Crystal record: TaVN2 (P-6m2)

This crystal was built from TaNbN2 (P-6m2; itself made from TaN by substitution) by replacing Nb by V.

How was it computed?
We optimised the atoms and lattice with plane-wave PBEsol in VASP, keeping the symmetry. For comparison we relaxed it with the machine-learned potential PET-OMat-S.

Computing times, on virtual CPUs of a shared server
Method | k-points | One run
PBEsol (VASP) | 14×14×6 | 40 s on 1 CPU
SCAN (VASP) | 14×14×6 | 3.9 min on 1 CPU
PET-OMat-S | n/a | under 1 s on 1 CPU
One run is the wall time to compute the 4-atom cell from scratch, at fixed geometry with those k-points, plus any analysis of its bands, orbitals and charges, which differs between methods.

The density of states is a broadened average over interpolated bands, and can be 20% or more from the value at the Fermi level itself. The orbitals' densities at the program's own Fermi level add up to more than the PBEsol density of states. Two such values in three are over 10% too low, and some by half.

What does the calculation predict?
Property | Method and value
Formation energy (eV/atom) | PBEsol gives −1.321, PET-OMat-S gives −1.160
Volume per atom (Å³) | PBEsol gives 9.60, PET-OMat-S gives 9.84
Bulk modulus (GPa) | PET-OMat-S gives 321
Density of states at E_F (states/eV per atom) | PBEsol gives 0.09
Shear modulus (GPa) | PET-OMat-S gives 224
Debye temperature from elasticity (K) | PET-OMat-S gives 695
Highest phonon at Γ (cm⁻¹) | PBEsol gives 652, PET-OMat-S gives 627

It has no band gap in PBEsol, and the states at the Fermi level are mainly V d and Ta d.

What is known of its stability?
At 0 K, PBEsol finds no imaginary vibration at the zone centre.

Where are the atoms?
The crystal is hexagonal (P-6m2). Its primitive cell in POSCAR format:
TaVN2
1.0
1.42 2.4596 0
-2.8401 0 0
0 0 5.4947
N V Ta
2 1 1
Direct
0.3333 0.6667 0.7646
0.3333 0.6667 0.2354
0 0 0
0 0 0.5